Relaxed structures: Cr3FeSi4

Biaxial strain was applied to Cr3FeSi4 in the (0001) plane. Positive strain is tensile. Indices refer to the conventional cell of the ordered crystal (R3). On the cubic axes of the simpler crystal in which Cr and Fe aren't told apart, (0001) is of the type {111}. The atoms and the rest of the lattice relaxed, so that the only stress is the imposed one.

Cr3FeSi4 (R3), +1.2% biaxial strain in the (0001) plane, spin-polarized, relaxed in PBE (VASP):
{"group": "R3", "cell": {"a": 6.555, "c": 7.795}, "sites": [["Cr", "9b", 0.0961, 0.6829, 0.0453], ["Fe", "3a", 0, 0, 0.8614], ["Si", "3a", 0, 0, 0.1478], ["Si", "9b", 0.0428, 0.2729, 0.6183]]}

Cr3FeSi4 (R3), +2.4% biaxial strain in the (0001) plane, spin-polarized, relaxed in PBE (VASP):
{"group": "R3", "cell": {"a": 6.633, "c": 7.734}, "sites": [["Cr", "9b", 0.0944, 0.6825, 0.0449], ["Fe", "3a", 0, 0, 0.861], ["Si", "3a", 0, 0, 0.1488], ["Si", "9b", 0.0425, 0.2736, 0.6185]]}

Cr3FeSi4 (R3), +3.6% biaxial strain in the (0001) plane, spin-polarized, relaxed in PBE (VASP):
{"group": "R3", "cell": {"a": 6.711, "c": 7.675}, "sites": [["Cr", "9b", 0.0926, 0.6821, 0.0445], ["Fe", "3a", 0, 0, 0.8607], ["Si", "3a", 0, 0, 0.15], ["Si", "9b", 0.0423, 0.2744, 0.6186]]}

Cr3FeSi4 (R3), +3.6% biaxial strain in the (0001) plane, other dimensions held, spin-polarized, relaxed in PBE (VASP):
{"group": "R3", "cell": {"a": 6.711, "c": 7.858}, "sites": [["Cr", "9b", 0.0934, 0.6812, 0.0447], ["Fe", "3a", 0, 0, 0.8631], ["Si", "3a", 0, 0, 0.1499], ["Si", "9b", 0.0428, 0.273, 0.6176]]}
